Computed properties of SrNiPb3 (I4mm)

SrNiPb3 was derived from SrNiGe3 (I4mm) by replacing Ge by Pb.

How was it computed?
The geometry is from r2SCAN (VASP, 500 eV cutoff) under symmetry constraints. Values from PBEsol (VASP) and the machine-learned potential PET-OMat-S follow a separate relaxation.

Computing times, on virtual CPUs of a shared Intel Xeon server
Method | k-points | One run
r2SCAN (VASP) | 10×10×10 | not given
r2SCAN (GPAW) | 10×10×10 | 7.2 min on 8 CPUs
PBEsol (VASP) | 10×10×10 | not given
r2SCAN+rVV10 (VASP) | 10×10×10 | not given
r2SCAN-L (VASP) | 10×10×10 | not given
PET-OMat-S | n/a | under 1 s on 1 CPU
One run is the wall time to compute the 5-atom cell from scratch, at fixed geometry with those k-points, plus any analysis of its bands, orbitals and charges, which differs between methods.

The properties listed below are for a state with no moment on Ni. The density of states is a broadened average over interpolated bands, and can be 20% or more from the value at the Fermi level itself.

Where are the atoms?
data_SrNiPb3
_symmetry_space_group_name_H-M 'I4mm'
_symmetry_Int_Tables_number 107
_cell_length_a 4.946
_cell_length_b 4.946
_cell_length_c 11.152
_cell_angle_alpha 90
_cell_angle_beta 90
_cell_angle_gamma 90
loop_
_atom_site_label
_atom_site_fract_x
_atom_site_fract_y
_atom_site_fract_z
Ni1 0 0 0.6591
Pb1 0 0 0.431
Pb2 0 0.5 0.2419
Sr1 0 0 0.989

What is known of its stability?
At 0 K, PET-OMat-S finds no imaginary vibration in a supercell of 40 atoms.

What does the calculation predict?
Property | r2SCAN | PBEsol | PET-OMat-S
Formation energy (eV/atom) | −0.309 | −0.257 | −0.224
Volume per atom (Å³) | 27.28 | 26.56 | 28.09
Bulk modulus (GPa) | n/a | n/a | 45
Density of states at E_F (states/eV per atom) | 0.39 | 0.40 | n/a

It has no band gap in r2SCAN, and the states at the Fermi level are mainly Pb p and Ni d.